Relaxed structures: RbKCaSnO4

Biaxial strain was applied to RbKCaSnO4 in the (001) plane. Positive strain is tensile. Indices refer to the conventional cell of the ordered crystal (P2/m). The atoms and the rest of the lattice relaxed, so that the only stress is the imposed one.

RbKCaSnO4 (P2/m), relaxed in r2SCAN+rVV10+SOC (our DFT code):
{"group": "P2/m", "cell": {"a": 5.848, "b": 3.331, "c": 6.484, "beta": 106.53}, "sites": [["Ca", "1f", 0, 0.5, 0.5], ["K", "1e", 0.5, 0.5, 0], ["O", "2m", 0.2626, 0, 0.6816], ["O", "2n", 0.2991, 0.5, 0.3189], ["Rb", "1a", 0, 0, 0], ["Sn", "1g", 0.5, 0, 0.5]]}

RbKCaSnO4 (P2/m), relaxed in PBEsol+D3 (SIESTA):
{"group": "P2/m", "cell": {"a": 5.836, "b": 3.341, "c": 6.422, "beta": 106.72}, "sites": [["Ca", "1f", 0, 0.5, 0.5], ["K", "1e", 0.5, 0.5, 0], ["O", "2m", 0.2587, 0, 0.6859], ["O", "2n", 0.2939, 0.5, 0.3137], ["Rb", "1a", 0, 0, 0], ["Sn", "1g", 0.5, 0, 0.5]]}

RbKCaSnO4 (P2/m), -3% biaxial strain in the (001) plane, relaxed in r2SCAN (our DFT code):
{"group": "P2/m", "cell": {"a": 5.696, "b": 3.245, "c": 6.585, "beta": 105.64}, "sites": [["Ca", "1f", 0, 0.5, 0.5], ["K", "1e", 0.5, 0.5, 0], ["O", "2m", 0.2617, 0, 0.6851], ["O", "2n", 0.298, 0.5, 0.3193], ["Rb", "1a", 0, 0, 0], ["Sn", "1g", 0.5, 0, 0.5]]}

RbKCaSnO4 (P2/m), -3% biaxial strain in the (001) plane, relaxed in PBEsol (our DFT code):
{"group": "P2/m", "cell": {"a": 5.68, "b": 3.246, "c": 6.544, "beta": 105.79}, "sites": [["Ca", "1f", 0, 0.5, 0.5], ["K", "1e", 0.5, 0.5, 0], ["O", "2m", 0.2603, 0, 0.6865], ["O", "2n", 0.2956, 0.5, 0.3168], ["Rb", "1a", 0, 0, 0], ["Sn", "1g", 0.5, 0, 0.5]]}

RbKCaSnO4 (P2/m), -3% biaxial strain in the (001) plane, relaxed in r2SCAN+rVV10+SOC (our DFT code):
{"group": "P2/m", "cell": {"a": 5.672, "b": 3.231, "c": 6.558, "beta": 105.63}, "sites": [["Ca", "1f", 0, 0.5, 0.5], ["K", "1e", 0.5, 0.5, 0], ["O", "2m", 0.2616, 0, 0.6863], ["O", "2n", 0.2975, 0.5, 0.3186], ["Rb", "1a", 0, 0, 0], ["Sn", "1g", 0.5, 0, 0.5]]}

RbKCaSnO4 (P2/m), -3% biaxial strain in the (001) plane, relaxed in PBEsol+D3 (SIESTA):
{"group": "P2/m", "cell": {"a": 5.661, "b": 3.241, "c": 6.499, "beta": 105.81}, "sites": [["Ca", "1f", 0, 0.5, 0.5], ["K", "1e", 0.5, 0.5, 0], ["O", "2m", 0.2578, 0, 0.6903], ["O", "2n", 0.2924, 0.5, 0.313], ["Rb", "1a", 0, 0, 0], ["Sn", "1g", 0.5, 0, 0.5]]}

RbKCaSnO4 (P2/m), -1.5% biaxial strain in the (001) plane, relaxed in r2SCAN (our DFT code):
{"group": "P2/m", "cell": {"a": 5.784, "b": 3.295, "c": 6.55, "beta": 106.08}, "sites": [["Ca", "1f", 0, 0.5, 0.5], ["K", "1e", 0.5, 0.5, 0], ["O", "2m", 0.2623, 0, 0.6828], ["O", "2n", 0.2988, 0.5, 0.3195], ["Rb", "1a", 0, 0, 0], ["Sn", "1g", 0.5, 0, 0.5]]}

RbKCaSnO4 (P2/m), -1.5% biaxial strain in the (001) plane, relaxed in PBEsol (our DFT code):
{"group": "P2/m", "cell": {"a": 5.768, "b": 3.296, "c": 6.508, "beta": 106.24}, "sites": [["Ca", "1f", 0, 0.5, 0.5], ["K", "1e", 0.5, 0.5, 0], ["O", "2m", 0.2608, 0, 0.6842], ["O", "2n", 0.2964, 0.5, 0.317], ["Rb", "1a", 0, 0, 0], ["Sn", "1g", 0.5, 0, 0.5]]}

RbKCaSnO4 (P2/m), -1.5% biaxial strain in the (001) plane, relaxed in r2SCAN+rVV10+SOC (our DFT code):
{"group": "P2/m", "cell": {"a": 5.76, "b": 3.281, "c": 6.521, "beta": 106.07}, "sites": [["Ca", "1f", 0, 0.5, 0.5], ["K", "1e", 0.5, 0.5, 0], ["O", "2m", 0.2621, 0, 0.684], ["O", "2n", 0.2983, 0.5, 0.3188], ["Rb", "1a", 0, 0, 0], ["Sn", "1g", 0.5, 0, 0.5]]}

RbKCaSnO4 (P2/m), -1.5% biaxial strain in the (001) plane, relaxed in PBEsol+D3 (SIESTA):
{"group": "P2/m", "cell": {"a": 5.748, "b": 3.291, "c": 6.461, "beta": 106.27}, "sites": [["Ca", "1f", 0, 0.5, 0.5], ["K", "1e", 0.5, 0.5, 0], ["O", "2m", 0.2583, 0, 0.6881], ["O", "2n", 0.2932, 0.5, 0.3135], ["Rb", "1a", 0, 0, 0], ["Sn", "1g", 0.5, 0, 0.5]]}

RbKCaSnO4 (P2/m), +1.5% biaxial strain in the (001) plane, relaxed in r2SCAN (our DFT code):
{"group": "P2/m", "cell": {"a": 5.961, "b": 3.395, "c": 6.483, "beta": 107.03}, "sites": [["Ca", "1f", 0, 0.5, 0.5], ["K", "1e", 0.5, 0.5, 0], ["O", "2m", 0.2632, 0, 0.6777], ["O", "2n", 0.3001, 0.5, 0.3192], ["Rb", "1a", 0, 0, 0], ["Sn", "1g", 0.5, 0, 0.5]]}

RbKCaSnO4 (P2/m), +1.5% biaxial strain in the (001) plane, relaxed in PBEsol (our DFT code):
{"group": "P2/m", "cell": {"a": 5.943, "b": 3.396, "c": 6.439, "beta": 107.2}, "sites": [["Ca", "1f", 0, 0.5, 0.5], ["K", "1e", 0.5, 0.5, 0], ["O", "2m", 0.2617, 0, 0.679], ["O", "2n", 0.2976, 0.5, 0.3168], ["Rb", "1a", 0, 0, 0], ["Sn", "1g", 0.5, 0, 0.5]]}

RbKCaSnO4 (P2/m), +1.5% biaxial strain in the (001) plane, relaxed in r2SCAN+rVV10+SOC (our DFT code):
{"group": "P2/m", "cell": {"a": 5.935, "b": 3.381, "c": 6.448, "beta": 107.01}, "sites": [["Ca", "1f", 0, 0.5, 0.5], ["K", "1e", 0.5, 0.5, 0], ["O", "2m", 0.263, 0, 0.6791], ["O", "2n", 0.2997, 0.5, 0.3186], ["Rb", "1a", 0, 0, 0], ["Sn", "1g", 0.5, 0, 0.5]]}

RbKCaSnO4 (P2/m), +1.5% biaxial strain in the (001) plane, relaxed in PBEsol+D3 (SIESTA):
{"group": "P2/m", "cell": {"a": 5.923, "b": 3.391, "c": 6.384, "beta": 107.2}, "sites": [["Ca", "1f", 0, 0.5, 0.5], ["K", "1e", 0.5, 0.5, 0], ["O", "2m", 0.259, 0, 0.6834], ["O", "2n", 0.2945, 0.5, 0.3137], ["Rb", "1a", 0, 0, 0], ["Sn", "1g", 0.5, 0, 0.5]]}

RbKCaSnO4 (P2/m), +3% biaxial strain in the (001) plane, relaxed in r2SCAN (our DFT code):
{"group": "P2/m", "cell": {"a": 6.049, "b": 3.445, "c": 6.45, "beta": 107.55}, "sites": [["Ca", "1f", 0, 0.5, 0.5], ["K", "1e", 0.5, 0.5, 0], ["O", "2m", 0.2636, 0, 0.6748], ["O", "2n", 0.3007, 0.5, 0.3187], ["Rb", "1a", 0, 0, 0], ["Sn", "1g", 0.5, 0, 0.5]]}

RbKCaSnO4 (P2/m), +3% biaxial strain in the (001) plane, relaxed in PBEsol (our DFT code):
{"group": "P2/m", "cell": {"a": 6.031, "b": 3.447, "c": 6.405, "beta": 107.74}, "sites": [["Ca", "1f", 0, 0.5, 0.5], ["K", "1e", 0.5, 0.5, 0], ["O", "2m", 0.2621, 0, 0.6761], ["O", "2n", 0.2981, 0.5, 0.3164], ["Rb", "1a", 0, 0, 0], ["Sn", "1g", 0.5, 0, 0.5]]}

RbKCaSnO4 (P2/m), +3% biaxial strain in the (001) plane, relaxed in r2SCAN+rVV10+SOC (our DFT code):
{"group": "P2/m", "cell": {"a": 6.023, "b": 3.431, "c": 6.412, "beta": 107.53}, "sites": [["Ca", "1f", 0, 0.5, 0.5], ["K", "1e", 0.5, 0.5, 0], ["O", "2m", 0.2634, 0, 0.6763], ["O", "2n", 0.3003, 0.5, 0.3181], ["Rb", "1a", 0, 0, 0], ["Sn", "1g", 0.5, 0, 0.5]]}

RbKCaSnO4 (P2/m), +3% biaxial strain in the (001) plane, relaxed in PBEsol+D3 (SIESTA):
{"group": "P2/m", "cell": {"a": 6.011, "b": 3.441, "c": 6.344, "beta": 107.68}, "sites": [["Ca", "1f", 0, 0.5, 0.5], ["K", "1e", 0.5, 0.5, 0], ["O", "2m", 0.2592, 0, 0.6808], ["O", "2n", 0.2952, 0.5, 0.3135], ["Rb", "1a", 0, 0, 0], ["Sn", "1g", 0.5, 0, 0.5]]}

RbKCaSnO4 (P2/m), +3% biaxial strain in the (001) plane, other dimensions held, relaxed in r2SCAN (our DFT code):
{"group": "P2/m", "cell": {"a": 6.049, "b": 3.445, "c": 6.533, "beta": 107.01}, "sites": [["Ca", "1f", 0, 0.5, 0.5], ["K", "1e", 0.5, 0.5, 0], ["O", "2m", 0.2632, 0, 0.6741], ["O", "2n", 0.3018, 0.5, 0.3203], ["Rb", "1a", 0, 0, 0], ["Sn", "1g", 0.5, 0, 0.5]]}

RbKCaSnO4 (P2/m), +3% biaxial strain in the (001) plane, other dimensions held, relaxed in PBEsol (our DFT code):
{"group": "P2/m", "cell": {"a": 6.031, "b": 3.447, "c": 6.489, "beta": 107.18}, "sites": [["Ca", "1f", 0, 0.5, 0.5], ["K", "1e", 0.5, 0.5, 0], ["O", "2m", 0.2616, 0, 0.6754], ["O", "2n", 0.2992, 0.5, 0.318], ["Rb", "1a", 0, 0, 0], ["Sn", "1g", 0.5, 0, 0.5]]}

RbKCaSnO4 (P2/m), +3% biaxial strain in the (001) plane, other dimensions held, relaxed in r2SCAN+rVV10+SOC (our DFT code):
{"group": "P2/m", "cell": {"a": 6.023, "b": 3.431, "c": 6.5, "beta": 107.0}, "sites": [["Ca", "1f", 0, 0.5, 0.5], ["K", "1e", 0.5, 0.5, 0], ["O", "2m", 0.263, 0, 0.6756], ["O", "2n", 0.3013, 0.5, 0.3198], ["Rb", "1a", 0, 0, 0], ["Sn", "1g", 0.5, 0, 0.5]]}

RbKCaSnO4 (P2/m), +3% biaxial strain in the (001) plane, other dimensions held, relaxed in PBEsol+D3 (SIESTA):
{"group": "P2/m", "cell": {"a": 6.011, "b": 3.441, "c": 6.438, "beta": 107.19}, "sites": [["Ca", "1f", 0, 0.5, 0.5], ["K", "1e", 0.5, 0.5, 0], ["O", "2m", 0.259, 0, 0.6801], ["O", "2n", 0.296, 0.5, 0.3151], ["Rb", "1a", 0, 0, 0], ["Sn", "1g", 0.5, 0, 0.5]]}
